Orthorhombic WNi3 from first principles

The starting structure is a calculated one from the Alexandria database (agm002167725).

r2SCAN: meta-GGA DFT (our DFT code), gave the structure
HSE06: hybrid DFT (our DFT code), relaxed for itself
PBEsol: plane-wave DFT (our DFT code), relaxed for itself
RPA@r2SCAN: random-phase approximation (VASP), at the r2SCAN geometry

Computing times, on virtual CPUs of a shared AMD EPYC server
Method | k-points | One run
r2SCAN (our DFT code) | 10×8×9 | 90 s on 1 CPU
r2SCAN (VASP) | 10×8×9 | not given
PBEsol (our DFT code) | 10×8×9 | 62 s on 1 CPU
TPSS (VASP) | 10×8×9 | not given
TM (VASP) | 10×8×9 | not given
HSE06 (our DFT code) | 8×7×7 | 52 s on 6 CPUs
HSE03 (our DFT code) | 8×7×7 | 45 s on 6 CPUs
RPA@r2SCAN (VASP) | n/a | not given
One run is the wall time to compute the 8-atom cell from scratch, at fixed geometry with those k-points, plus any analysis of its bands, orbitals and charges, which differs between methods. The RPA's time for a cell covers about twenty starts of its program, on the primitive cell and several k-meshes, which count as one run.

The properties listed below are for a state with no moment on Ni. The RPA's numerical error is about 5 meV per atom in a crystal with a clear gap and 15 in one without, or at times three times that, so it doesn't resolve smaller differences. Its formation energies count from magnetic elements whose own energies can be 0.1 to 0.2 eV per atom off. HSE06 tends to make a metal's bands too wide and its moments too large, so a GGA is often nearer to measurement. The density of states is a broadened average over interpolated bands, and can be 20% or more from the value at the Fermi level itself.

Property | Method and value
Formation energy (eV/atom) | r2SCAN gives −0.067, HSE06 gives 0.046, PBEsol gives −0.142, RPA@r2SCAN gives −0.061
Volume per atom (Å³) | r2SCAN gives 11.57, HSE06 gives 11.48, PBEsol gives 11.49
Bulk modulus (GPa) | r2SCAN gives 273, HSE06 gives 273, PBEsol gives 275
Density of states within 0.4 eV of E_F (states/eV per atom) | r2SCAN gives 0.64, HSE06 gives 0.40, PBEsol gives 0.69
Shear modulus (GPa) | r2SCAN gives 106, HSE06 gives 109, PBEsol gives 108
Debye temperature from elasticity (K) | r2SCAN gives 423, HSE06 gives 428, PBEsol gives 427

It has no band gap in r2SCAN, and the states at the Fermi level are mainly Ni d and W d. It has none in HSE06 or HSE03 either. The force field EAM disagrees on the shear modulus, giving 64 GPa.

At 0 K, PBEsol finds no imaginary vibration at the zone centre.

Orthorhombic, Pmmn (No. 59, origin choice 1), with a = 4.204 Å, b = 4.986 Å, c = 4.415 Å
Ni 2b (1/2, 0, 0.164), 4e (0, 0.252, 0.341)
W 2a (0, 0, 0.846)